Relaxed structures: MnCoNiSn

In MnCoNiSn, every Sn atom was replaced by Cd, In or Tl. Each began in the structure of MnCoNiSn, and the atoms and the lattice relaxed within its symmetry.

MnCoNiSn (F-43m), spin-polarized, relaxed in LDA (VASP):
{"group": "F-43m", "cell": {"a": 5.867}, "sites": [["Co", "4d", 0.25, 0.25, 0.75], ["Mn", "4a", 0, 0, 0], ["Ni", "4c", 0.25, 0.25, 0.25], ["Sn", "4b", 0, 0, 0.5]]}

MnCoNiCd (F-43m), spin-polarized, relaxed in PBEsol (our DFT code):
{"group": "F-43m", "cell": {"a": 5.894}, "sites": [["Cd", "4b", 0, 0, 0.5], ["Co", "4d", 0.25, 0.25, 0.75], ["Mn", "4a", 0, 0, 0], ["Ni", "4c", 0.25, 0.25, 0.25]]}

MnCoNiCd (F-43m), spin-polarized, relaxed in LDA (VASP):
{"group": "F-43m", "cell": {"a": 5.826}, "sites": [["Cd", "4b", 0, 0, 0.5], ["Co", "4c", 0.25, 0.25, 0.25], ["Mn", "4a", 0, 0, 0], ["Ni", "4d", 0.25, 0.25, 0.75]]}

MnCoNiCd (F-43m), spin-polarized, relaxed in HSE06 (our DFT code):
{"group": "F-43m", "cell": {"a": 6.156}, "sites": [["Cd", "4b", 0, 0, 0.5], ["Co", "4d", 0.25, 0.25, 0.75], ["Mn", "4a", 0, 0, 0], ["Ni", "4c", 0.25, 0.25, 0.25]]}

MnCoNiIn (F-43m), spin-polarized, relaxed in PBEsol (our DFT code):
{"group": "F-43m", "cell": {"a": 5.939}, "sites": [["Co", "4c", 0.25, 0.25, 0.25], ["In", "4b", 0, 0, 0.5], ["Mn", "4a", 0, 0, 0], ["Ni", "4d", 0.25, 0.25, 0.75]]}

MnCoNiIn (F-43m), spin-polarized, relaxed in LDA (VASP):
{"group": "F-43m", "cell": {"a": 5.862}, "sites": [["Co", "4c", 0.25, 0.25, 0.25], ["In", "4b", 0, 0, 0.5], ["Mn", "4a", 0, 0, 0], ["Ni", "4d", 0.25, 0.25, 0.75]]}

MnCoNiIn (F-43m), spin-polarized, relaxed in HSE06 (our DFT code):
{"group": "F-43m", "cell": {"a": 6.121}, "sites": [["Co", "4c", 0.25, 0.25, 0.25], ["In", "4b", 0, 0, 0.5], ["Mn", "4a", 0, 0, 0], ["Ni", "4d", 0.25, 0.25, 0.75]]}

MnCoNiTl (F-43m), spin-polarized, relaxed in PBEsol (our DFT code):
{"group": "F-43m", "cell": {"a": 6.007}, "sites": [["Co", "4d", 0.25, 0.25, 0.75], ["Mn", "4a", 0, 0, 0], ["Ni", "4c", 0.25, 0.25, 0.25], ["Tl", "4b", 0, 0, 0.5]]}

MnCoNiTl (F-43m), spin-polarized, relaxed in LDA (VASP):
{"group": "F-43m", "cell": {"a": 5.933}, "sites": [["Co", "4d", 0.25, 0.25, 0.75], ["Mn", "4a", 0, 0, 0], ["Ni", "4c", 0.25, 0.25, 0.25], ["Tl", "4b", 0, 0, 0.5]]}

MnCoNiTl (F-43m), spin-polarized, relaxed in HSE06 (our DFT code):
{"group": "F-43m", "cell": {"a": 6.204}, "sites": [["Co", "4c", 0.25, 0.25, 0.25], ["Mn", "4a", 0, 0, 0], ["Ni", "4d", 0.25, 0.25, 0.75], ["Tl", "4b", 0, 0, 0.5]]}

MnCoNiTl (F-43m), held on the lattice of MnCoNiSn, spin-polarized, relaxed in r2SCAN (our DFT code):
{"group": "F-43m", "cell": {"a": 6.038}, "sites": [["Co", "4d", 0.25, 0.25, 0.75], ["Mn", "4a", 0, 0, 0], ["Ni", "4c", 0.25, 0.25, 0.25], ["Tl", "4b", 0, 0, 0.5]]}

MnCoNiTl (F-43m), held on the lattice of MnCoNiSn, spin-polarized, relaxed in PBEsol (our DFT code):
{"group": "F-43m", "cell": {"a": 5.94}, "sites": [["Co", "4d", 0.25, 0.25, 0.75], ["Mn", "4a", 0, 0, 0], ["Ni", "4c", 0.25, 0.25, 0.25], ["Tl", "4b", 0, 0, 0.5]]}

MnCoNiTl (F-43m), held on the lattice of MnCoNiSn, spin-polarized, relaxed in LDA (VASP):
{"group": "F-43m", "cell": {"a": 5.868}, "sites": [["Co", "4d", 0.25, 0.25, 0.75], ["Mn", "4a", 0, 0, 0], ["Ni", "4c", 0.25, 0.25, 0.25], ["Tl", "4b", 0, 0, 0.5]]}

MnCoNiTl (F-43m), held on the lattice of MnCoNiSn, spin-polarized, relaxed in HSE06 (our DFT code):
{"group": "F-43m", "cell": {"a": 6.087}, "sites": [["Co", "4c", 0.25, 0.25, 0.25], ["Mn", "4a", 0, 0, 0], ["Ni", "4d", 0.25, 0.25, 0.75], ["Tl", "4b", 0, 0, 0.5]]}
